Relaxed structures from a DFT study of SiGe (F-43m) with B on 3.7% of the Si sites (8.7×10²⁰ cm⁻³); ordered alloy, periodic array of neutral dopants, at the undoped r2SCAN lattice

They can include metastable forms, forms that only their symmetry keeps from distorting, and reference structures, such as a clean host or a free molecule. Many lattices were held, and may come from another functional.

A doped cell (Ge27BSi26), relaxed in r2SCAN on the undoped crystal's lattice:
{"group": "F-43m", "cell": {"a": 16.64}, "sites": [["B", "4c", 0.25, 0.25, 0.25], ["Ge", "4a", 0, 0, 0], ["Ge", "16e", 0.1667, 0.1667, 0.6667], ["Ge", "16e", 0.1749, 0.1749, 0.3251], ["Ge", "24f", 0, 0, 0.333], ["Ge", "48h", 0.0007, 0.1665, 0.1665], ["Si", "16e", 0.0832, 0.0832, 0.5832], ["Si", "16e", 0.0834, 0.0834, 0.9166], ["Si", "24g", 0.0828, 0.25, 0.75], ["Si", "48h", 0.0854, 0.0854, 0.2511]]}
